Computed properties of Hf4TiSi5 (Immm)

This crystal was modelled from Hf4TiC5 (Immm; itself made from HfC by substitution) by replacing C by Si.

Method
VASP relaxed the cell in r2SCAN, with PBE PAW potentials (Si, Ti_sv, Hf_pv), a 520 eV cutoff, Gaussian smearing of 0.1 eV. A copy was also relaxed with PBEsol (GPAW) and the machine-learned potential PET-OMat-S.

Computing times, on virtual CPUs of a shared Intel Xeon server
Method | k-points | One run
r2SCAN (VASP) | 8×8×8 | not given
r2SCAN (GPAW) | 8×8×8 | 28 min on 8 CPUs
PBEsol (GPAW) | 8×8×8 | 6.8 min on 8 CPUs
LAK (VASP) | 8×8×8 | not given
PET-OMat-S | n/a | under 1 s on 1 CPU
One run is the wall time to compute the 10-atom cell from scratch, at fixed geometry with those k-points, plus any analysis of its bands, orbitals and charges, which differs between methods.

The density of states is a broadened average over interpolated bands, and can be 20% or more from the value at the Fermi level itself.

Structure
The crystal is orthorhombic (Immm). Its primitive cell in extended XYZ format, in Å:
10
Lattice="0 0 -3.7757 0 -5.3062 0 -9.2676 2.6531 1.8879" pbc="T T T"
Si -7.511 0 -1.888
Si -5.543 -2.653 0
Si -3.724 0 -1.888
Si -1.757 -2.653 0
Si 0 0 -1.888
Ti 0 -2.653 -1.888
Hf -7.413 -2.653 -1.888
Hf -5.606 0 0
Hf -3.661 -2.653 -1.888
Hf -1.854 0 0

Properties
Method | Formation energy (eV/atom) | Volume per atom (Å³) | Density of states at E_F (states/eV per atom)
r2SCAN | −0.561 | 18.57 | 0.23
PBEsol | −0.563 | 18.19 | 0.25
PET-OMat-S | −0.518 | 18.71 | n/a

It has no band gap in r2SCAN, and the states at the Fermi level are mainly Hf d, Si p and Ti d.

Stability
At 0 K, PET-OMat-S finds almost no stiffness against one strain.